Monoclinic Sb4P3I3 from first principles

This crystal was modelled from Sb4P3Br3 (Pm; itself made from Sb2S3 by substitution) by replacing Br by I.

How was it computed?
The geometry is from PBE+D3(BJ) (VASP, 370 eV cutoff) under symmetry constraints.

Computing times, on virtual CPUs of a shared server
Method | k-points | One run
PBE+D3(BJ) (VASP) | 3×9×3 | 3.8 min on 4 CPUs
r2SCAN+D3(BJ) (VASP) | 3×9×3 | 9.1 min on 6 CPUs
HSE06 (VASP) | 2×5×2 | 23 min on 16 CPUs
One run is the wall time to compute the 20-atom cell from scratch, at fixed geometry with those k-points, plus any analysis of its bands, orbitals and charges, which differs between methods.

A machine-learned potential finds that this structure, once disturbed, distorts and gains at least 34 meV per atom. The density of states is a broadened average over interpolated bands, and can be 20% or more from the value at the Fermi level itself. The orbitals' densities at the program's own Fermi level add up to more than the PBE+D3(BJ) density of states. Two such values in three are over 10% too low, and some by half. The formation energy's elemental references include the I2 molecule and orthorhombic P.

Where are the atoms?
The crystal is monoclinic (Pm). Its primitive cell in POSCAR format:
Sb4P3I3
1.0
12.7155 0 0.3302
0 3.9361 0
0.3375 0 11.4876
P I Sb
6 6 8
Direct
0.4488 0 0.3591
0.354 0 0.035
0.1763 0 0.5589
0.2373 0.5 0.2983
0.6321 0 0.1788
0.2458 0.5 0.8114
0.0465 0 0.9284
0.8727 0.5 0.1735
0.5872 0.5 0.6114
0.6093 0.5 0.9144
0.9136 0.5 0.4722
0.8284 0 0.737
0.3798 0 0.8089
0.495 0.5 0.1571
0.0728 0.5 0.6689
0.1057 0 0.3535
0.2125 0.5 0.0443
0.7831 0 0.0062
0.6443 0 0.4052
0.3545 0.5 0.4775

What does the calculation predict?
Property | PBE+D3(BJ)
Formation energy (eV/atom) | −0.104
Volume per atom (Å³) | 28.73
Density of states within 0.4 eV of E_F (states/eV per atom) | 0.25

It has no band gap in PBE+D3(BJ), and the states at the Fermi level are mainly I p and Sb p.